Relaxed structures: CaCdC2O6

Biaxial strain was applied to CaCdC2O6 in the (10-10) plane. Positive strain is tensile. The atoms and the rest of the lattice relaxed, so that the only stress is the imposed one.

CaCdC2O6 (R-3), +0.5% biaxial strain in the (10-10) plane, relaxed in PBEsol (VASP):
{"group": "P-1", "cell": {"a": 4.973, "b": 4.976, "c": 6.226, "alpha": 90.45, "beta": 113.42, "gamma": 119.51}, "sites": [["C", "2i", 0.4934, 0.2466, 0.7419], ["Ca", "1a", 0, 0, 0], ["Cd", "1g", 0, 0.5, 0.5], ["O", "2i", 0.2348, 0.2481, 0.7438], ["O", "2i", 0.2467, 0.4943, 0.2558], ["O", "2i", 0.4959, 0.9877, 0.7443]]}

CaCdC2O6 (R-3), +1% biaxial strain in the (10-10) plane, relaxed in PBEsol (VASP):
{"group": "P-1", "cell": {"a": 4.961, "b": 4.965, "c": 6.247, "alpha": 90.9, "beta": 113.16, "gamma": 119.02}, "sites": [["C", "2i", 0.4922, 0.2459, 0.7418], ["Ca", "1a", 0, 0, 0], ["Cd", "1g", 0, 0.5, 0.5], ["O", "2i", 0.233, 0.2483, 0.7434], ["O", "2i", 0.249, 0.4961, 0.2557], ["O", "2i", 0.4957, 0.9868, 0.7445]]}

CaCdC2O6 (R-3), +1.5% biaxial strain in the (10-10) plane, relaxed in PBEsol (VASP):
{"group": "P-1", "cell": {"a": 4.949, "b": 4.954, "c": 6.269, "alpha": 91.34, "beta": 112.9, "gamma": 118.53}, "sites": [["C", "2i", 0.4911, 0.2452, 0.7418], ["Ca", "1a", 0, 0, 0], ["Cd", "1g", 0, 0.5, 0.5], ["O", "2i", 0.2314, 0.2485, 0.743], ["O", "2i", 0.2512, 0.498, 0.2556], ["O", "2i", 0.4955, 0.9861, 0.7447]]}

CaCdC2O6 (R-3), +1.5% biaxial strain in the (10-10) plane, other dimensions held, relaxed in PBEsol (VASP):
{"group": "P-1", "cell": {"a": 5.005, "b": 5.005, "c": 6.278, "alpha": 66.69, "beta": 66.69, "gamma": 60.74}, "sites": [["C", "2i", 0.2466, 0.2486, 0.2584], ["Ca", "1a", 0, 0, 0], ["Cd", "1h", 0.5, 0.5, 0.5], ["O", "2i", 0.0114, 0.7513, 0.7439], ["O", "2i", 0.2489, 0.5078, 0.2563], ["O", "2i", 0.4966, 0.0068, 0.7442]]}
